Crystal record: AuNiPdSn (P3m1)

This crystal was derived from AuCuPdSn (P3m1; itself made from AuSn by substitution) by replacing Cu by Ni.

PBEsol: plane-wave DFT (VASP), gave the structure
PET-OMat-S: machine-learned potential, relaxed for itself

Computing times, on virtual CPUs of a shared server
Method | k-points | One run
PBEsol (VASP) | 10×10×7 | 3.2 min on 1 CPU
PET-OMat-S | n/a | under 1 s on 1 CPU
One run is the wall time to compute the 4-atom cell from scratch, at fixed geometry with those k-points, plus any analysis of its bands, orbitals and charges, which differs between methods.

The density of states is a broadened average over interpolated bands, and can be 20% or more from the value at the Fermi level itself. In a related crystal, the mean Fermi velocity still moved on a denser k-mesh. The properties listed below are for a state with no moment on Ni. The Fermi velocity is from interpolated bands, which at times puts it 10 to 20% too low.

The crystal is trigonal (P3m1). Its primitive cell in fractional coordinates:
a, b, c = 3.99, 3.99, 5.132 Å; α, β, γ = 90°, 90°, 120°
Ni 0.3333 0.6667 0.999
Pd 0.6667 0.3333 0.1944
Sn 0 0 0.8143
Au 0.3333 0.6667 0.4924

Formation energy (eV/atom): PBEsol gives −0.067, PET-OMat-S gives −0.091
Volume per atom (Å³): PBEsol gives 17.69, PET-OMat-S gives 18.62
Bulk modulus (GPa): PET-OMat-S gives 98
Density of states at E_F (states/eV per atom): PBEsol gives 0.49
Mean Fermi velocity (10⁵ m/s): PBEsol gives 4.7

It has no band gap in PBEsol, and the states at the Fermi level are mainly Ni d and Pd d.

At 0 K, PET-OMat-S finds no imaginary vibration in a supercell of 32 atoms.